Computed properties of Zr3Ta3Mo2Si4 (Amm2)

The starting structure is that of Ta2Si (I4/mcm), with 1/4 of the Ta replaced by Mo and 3/8 of the Ta replaced by Zr in one ordered arrangement.

Method
Structure relaxed by r2SCAN in the program VASP. Also run on that structure: revPBE (GPAW) and all-electron PBE (FLEUR). Relaxed separately: the machine-learned potential MACE-MPA-0.

Computing times, on virtual CPUs of a shared server
Method | k-points | One run
r2SCAN (VASP) | 7×6×6 | not given
r2SCAN (GPAW) | 7×6×6 | 4.6 min on 8 CPUs
revPBE (GPAW) | 7×6×6 | 2.6 min on 8 CPUs
PBE (FLEUR) | 7×6×6 | not given
rSCAN (Quantum ESPRESSO) | 7×6×6 | not given
MACE-MPA-0 | n/a | under 1 s on 1 CPU
One run is the wall time to compute the 12-atom cell from scratch, at fixed geometry with those k-points, plus any analysis of its bands, orbitals and charges, which differs between methods.

The density of states is a broadened average over interpolated bands, and can be 20% or more from the value at the Fermi level itself. The k-mesh alone can make changes of about 3% in the density of states, so its trend here is hardly resolved.

Structure
The crystal is orthorhombic, Amm2 (No. 38), with a = 5.126 Å, b = 8.746 Å, c = 8.937 Å. Its sites are Si 8f (0.249, 0.248, 0.249); Zr 2b (1/2, 0, 0.840), 4d (0, 0.337, 0.500); Mo 2a (0, 0, 0.658), 2a (0, 0, 0.337); Ta 4e (1/2, 0.161, 0.499), 2b (1/2, 0, 0.169).

Stability
At 0 K, MACE-MPA-0 finds no imaginary vibration in a supercell of 24 atoms.

Properties
Formation energy (eV/atom): r2SCAN gives −0.553, MACE-MPA-0 gives −0.566
Volume per atom (Å³): r2SCAN gives 16.69, MACE-MPA-0 gives 16.69
Bulk modulus (GPa): MACE-MPA-0 gives 184
Density of states within 0.4 eV of E_F (states/eV per atom): r2SCAN gives 0.60, revPBE gives 0.65, PBE gives 0.65

It has no band gap in r2SCAN, and the states at the Fermi level are mainly Mo d, Ta d and Zr d.